Computed properties of TiPt2Pd (P4mm)

This crystal was modelled from MnCo2Ni (Pmm2; itself made from NiFe by substitution) by replacing Ni by Pd, then replacing Mn by Ti, then replacing Co by Pt.

Method
Structure relaxed by PBE in our DFT code. Also run on that structure: SCAN (VASP) and PBEsol (Quantum ESPRESSO). Relaxed separately: the machine-learned potential MACE-MPA-0.

Computing times, on virtual CPUs of a shared Intel Xeon (Granite Rapids) server
Method | k-points | One run
PBE (our DFT code) | 13×13×5 | 3 min on 1 CPU
PBEsol (Quantum ESPRESSO) | 13×13×5 | not given
SCAN (VASP) | 13×13×5 | not given
MACE-MPA-0 | n/a | under 1 s on 1 CPU
One run is the wall time to compute the 4-atom cell from scratch, at fixed geometry with those k-points, plus any analysis of its bands, orbitals and charges, which differs between methods.

The density of states is a broadened average over interpolated bands, and can be 20% or more from the value at the Fermi level itself. The Fermi velocity is from interpolated bands, which at times puts it 10 to 20% too low. The spins were started parallel, and another order may lie lower.

Structure
The crystal is tetragonal (P4mm). Its primitive cell in POSCAR format:
TiPt2Pd
1.0
1.9887 0 1.9887
1.9887 0 -1.9887
0 7.8617 0
Ti Pt Pd
1 2 1
Direct
0 0 0.5016
0 0 0.0015
0.5 0.5 0.7353
0.5 0.5 0.2616

Properties
Formation energy (eV/atom): PBE gives −0.483, MACE-MPA-0 gives −0.502
Spin moment per atom (μB): PBE gives 0.09, SCAN gives 0.15, PBEsol gives 0.00
Volume per atom (Å³): PBE gives 15.55, MACE-MPA-0 gives 15.47
Bulk modulus (GPa): MACE-MPA-0 gives 205
Density of states at E_F (states/eV per atom): PBE gives 1.02, SCAN gives 0.75, PBEsol gives 1.09
Highest phonon at Γ (cm⁻¹): MACE-MPA-0 gives 235
Mean Fermi velocity (10⁵ m/s): PBE gives 4.0, SCAN gives 4.9, PBEsol gives 3.8

It has no band gap in PBE, and the states at the Fermi level are mainly Ti d and Pt d. With 17×17×7 k-points in place of 13×13×5, PBE gives a spin moment per atom of 0.12 μB and a density of states at E_F of 0.92 states/eV per atom.

Stability
At 0 K, PBE in the program VASP finds no imaginary vibration at the zone centre.